Relaxed structures: UNi2P2

Films of UNi2P2 with (100) faces were cut to different thicknesses. Each has the bulk's composition, and bare surfaces. The in-plane lattice was held at the bulk's, and all atoms relaxed.

UNi2P2 (I4/mmm), spin-polarized, relaxed in PBEsol (our DFT code):
{"group": "I4/mmm", "cell": {"a": 3.709, "c": 9.852}, "sites": [["Ni", "4d", 0, 0.5, 0.25], ["P", "4e", 0, 0, 0.3797], ["U", "2a", 0, 0, 0]]}

UNi2P2 (I4/mmm), spin-polarized, relaxed in LDA (our DFT code):
{"group": "I4/mmm", "cell": {"a": 3.682, "c": 9.769}, "sites": [["Ni", "4d", 0, 0.5, 0.25], ["P", "4e", 0, 0, 0.3796], ["U", "2a", 0, 0, 0]]}

UNi2P2 (I4/mmm), spin-polarized, relaxed in r2SCAN (VASP) (doubtful):
{"group": "I4/mmm", "cell": {"a": 3.797, "c": 9.906}, "sites": [["Ni", "4d", 0, 0.5, 0.25], ["P", "4e", 0, 0, 0.3728], ["U", "2a", 0, 0, 0]]}

The (100) surface of UNi2P2 (I4/mmm), 3.7 Å film, spin-polarized, relaxed in PBEsol (our DFT code):
10
Lattice="9.8516 0 0 0 3.7091 0 0 0 14.852" pbc="T T F"
P 1.903 1.855 6.01
P 7.949 1.855 6.01
Ni 2.818 0 6.653
Ni 7.034 0 6.653
U 0 0 7.042
U 4.926 1.855 7.81
Ni 2.108 1.855 8.199
Ni 7.744 1.855 8.199
P 3.023 0 8.842
P 6.829 0 8.842

The (100) surface of UNi2P2 (I4/mmm), 3.7 Å film, spin-polarized, relaxed in LDA (our DFT code):
10
Lattice="9.7686 0 0 0 3.6824 0 0 0 14.852" pbc="T T F"
P 1.891 1.841 6.031
P 7.878 1.841 6.031
Ni 2.807 0 6.651
Ni 6.962 0 6.651
U 0 0 7.066
U 4.884 1.841 7.786
Ni 2.077 1.841 8.201
Ni 7.691 1.841 8.201
P 2.993 0 8.821
P 6.775 0 8.821

The (100) surface of UNi2P2 (I4/mmm), 3.7 Å film, spin-polarized, relaxed in r2SCAN (VASP):
10
Lattice="9.9085 0 0 0 3.7977 0 0 0 14.852" pbc="T T F"
P 2.042 1.899 5.967
P 7.866 1.899 5.967
Ni 2.805 0 6.686
Ni 7.103 0 6.686
U 0 0 7.016
U 4.954 1.899 7.836
Ni 2.149 1.899 8.166
Ni 7.759 1.899 8.166
P 2.912 0 8.885
P 6.996 0 8.885

The (100) surface of UNi2P2 (I4/mmm), 5.6 Å film, spin-polarized, relaxed in LDA (our DFT code) (doubtful):
15
Lattice="9.7686 0 0 0 3.6824 0 0 0 16.704" pbc="T T F"
P 1.118 1.841 6.375
P 8.65 1.841 6.375
Ni 2.215 0 6.638
Ni 7.553 0 6.638
U 4.884 1.841 6.777
U 0 0 8.352
P 3.553 0 8.352
P 6.216 0 8.352
Ni 2.263 1.841 8.352
Ni 7.506 1.841 8.352
U 4.884 1.841 9.927
Ni 2.215 0 10.066
Ni 7.553 0 10.066
P 1.118 1.841 10.329
P 8.65 1.841 10.329

The (100) surface of UNi2P2 (I4/mmm), 7.4 Å film, spin-polarized, relaxed in PBEsol (our DFT code):
20
Lattice="9.8516 0 0 0 3.7091 0 0 0 18.556" pbc="T T F"
P 1.122 1.855 6.4
P 8.729 1.855 6.4
U 4.926 1.855 6.647
Ni 2.2 0 6.653
Ni 7.652 0 6.653
P 3.681 0 8.279
P 6.171 0 8.279
Ni 2.379 1.855 8.354
Ni 7.472 1.855 8.354
U 0 0 8.462
U 4.926 1.855 10.094
Ni 2.546 0 10.202
Ni 7.305 0 10.202
P 1.245 1.855 10.277
P 8.607 1.855 10.277
U 0 0 11.909
Ni 2.726 1.855 11.903
Ni 7.126 1.855 11.903
P 3.804 0 12.156
P 6.048 0 12.156

The (100) surface of UNi2P2 (I4/mmm), 7.4 Å film, spin-polarized, relaxed in LDA (our DFT code):
20
Lattice="9.7686 0 0 0 3.6824 0 0 0 18.556" pbc="T T F"
P 1.118 1.841 6.42
P 8.651 1.841 6.42
Ni 2.183 0 6.677
Ni 7.585 0 6.677
U 4.884 1.841 6.667
P 3.649 0 8.291
P 6.119 0 8.291
Ni 2.361 1.841 8.36
Ni 7.408 1.841 8.36
U 0 0 8.469
U 4.884 1.841 10.087
Ni 2.523 0 10.196
Ni 7.245 0 10.196
P 1.235 1.841 10.265
P 8.534 1.841 10.265
U 0 0 11.889
Ni 2.701 1.841 11.879
Ni 7.068 1.841 11.879
P 3.767 0 12.136
P 6.002 0 12.136
